Mg4ZnGa (P4/mmm)

The starting structure is a calculated one from the Alexandria database (agm005785887).

VASP relaxed the cell in PBEsol, with PBE PAW potentials (Mg, Zn, Ga_d), a 500 eV cutoff, Gaussian smearing of 0.1 eV. A copy was also relaxed with the machine-learned potential PET-OMat-S and rMS-RPBEl (VASP).

Computing times, on virtual CPUs of a shared Intel Xeon server
Method | k-points | One run
PBEsol (VASP) | 12×12×4 | not given
r2SCAN (GPAW) | 12×12×4 | 4.5 min on 6 CPUs
rMS-RPBEl (VASP) | 12×12×4 | not given
HSE06 (VASP) | 10×10×4 | not given
RPA@r2SCAN (VASP) | n/a | not given
PET-OMat-S | n/a | under 1 s on 1 CPU
One run is the wall time to compute the 6-atom cell from scratch, at fixed geometry with those k-points, plus any analysis of its bands, orbitals and charges, which differs between methods. HSE06 (VASP) takes its exact exchange from every second k-point along each axis. The RPA's time for a cell covers about twenty starts of its program, on the primitive cell and several k-meshes, which count as one run.

PBEsol: This metal's shear constants change too much with the k-mesh or smearing to give. rMS-RPBEl is a regularised meta-GGA “made simple”, meant for molecules on metals. The density of states is a broadened average over interpolated bands, and can be 20% or more from the value at the Fermi level itself.

Property | Method and value
Formation energy (eV/atom) | PBEsol gives −0.065, PET-OMat-S gives −0.066, rMS-RPBEl gives −0.075
Volume per atom (Å³) | PBEsol gives 19.53, PET-OMat-S gives 20.26, rMS-RPBEl gives 20.56
Bulk modulus (GPa) | PBEsol gives 46, PET-OMat-S gives 41
Density of states at E_F (states/eV per atom) | PBEsol gives 0.39, rMS-RPBEl gives 0.38

It has no band gap in PBEsol. It has none in HSE06 either. mBEEF in the program VASP has no result, as its relaxation didn't settle in 14 steps.

At 0 K, PBEsol finds no imaginary vibration at the zone centre. The RPA's numerical error is about 5 meV per atom in a crystal with a clear gap and 15 in one without, or at times three times that, so it doesn't resolve smaller differences. In RPA@r2SCAN (VASP), at the PBEsol geometry and so with some strain energy, this crystal's formation energy from the elements is −0.038 eV/atom.

The crystal is tetragonal (P4/mmm). Its primitive cell in JSON:
{"lattice_angstrom": [[3.2243, 0.0, 0.0], [0.0, 3.2243, 0.0], [0.0, 0.0, 11.2713]], "species": ["Mg", "Mg", "Mg", "Mg", "Zn", "Ga"], "fractional": [[0.0, 0.0, 0.3451], [0.0, 0.0, 0.6549], [0.5, 0.5, 0.1497], [0.5, 0.5, 0.8503], [0.0, 0.0, 0.0], [0.5, 0.5, 0.5]]}